Computed properties of Pt2CuZn (Cmmm)

Pt2CuZn was modelled from Pt2NiZn (Cmmm) by replacing Ni by Cu.

The geometry is from r2SCAN (our DFT code, 500 eV cutoff) under symmetry constraints. Values from the hybrid HSE06 (our DFT code) follow a separate relaxation.

Computing times, on virtual CPUs of a shared AMD EPYC server
Method | k-points | One run
r2SCAN (our DFT code) | 9×9×14 | 47 s on 1 CPU
rSCAN (VASP) | 9×9×14 | not given
HSE12s (our DFT code) | 7×7×11 | 40 s on 4 CPUs
HSE06 (our DFT code) | 7×7×11 | 28 s on 4 CPUs
One run is the wall time to compute the 4-atom cell from scratch, at fixed geometry with those k-points, plus any analysis of its bands, orbitals and charges, which differs between methods.

The plasma energy is the unscreened one, from the bands' slopes on the Fermi surface, which was sampled on a fine grid of its own, and not on the k-mesh. It is not the plasmon's energy, which is shifted by transitions between bands. Among metals that have been measured, Drude fits to optical data mostly come within 10% of such values for simple and noble metals. They are up to about 40% lower for transition metals and their compounds, and lower still for strongly correlated ones. The mean over directions is a root mean square. Spin-orbit coupling can matter with Pt: in tests on metals with 5d elements, it lowered the plasma energy by 5% typically and 17% at most. The resistivity is only the part that phonons cause in a perfect, ordered crystal, by the Boltzmann equation with harmonic phonons and no thermal expansion. In tests, half of 74 compounds measured 1.1 to 2 times r2SCAN's value, or 1.2 to 2.1 times PBEsol's, in part from their defects. A quarter measured more, carbides often several times as much, and a few about a third less than was computed. Spin-orbit coupling is left out, and can matter with Pt: in tests with Ta, W, Re, Ir and Pt, leaving it out put the resistivity 4 to 36% low. The mean over directions is the inverse of the mean conductivity, and is near a polycrystal's value. HSE06 tends to make a metal's bands too wide and its moments too large, so a GGA is often nearer to measurement.

Property | Method and value
Formation energy (eV/atom) | r2SCAN gives −0.414, HSE06 gives −0.476
Volume per atom (Å³) | r2SCAN gives 13.77, HSE06 gives 13.92
Resistivity from phonons at 300 K (mean over directions), in μΩ cm | r2SCAN gives 4.10
Drude plasma energy (mean over directions), in eV | r2SCAN gives 6.58

It has no band gap in r2SCAN, and the states at the Fermi level are mainly Pt d and Cu d. It has none in HSE12s or HSE06 either.

At 0 K, r2SCAN finds no imaginary vibration in a supercell of 180 atoms.

Orthorhombic, Cmmm (No. 65), with a = 5.632 Å, b = 6.908 Å, c = 2.833 Å
Cu 2a (0, 0, 0)
Zn 2b (0, 1/2, 0)
Pt 4f (1/4, 1/4, 1/2)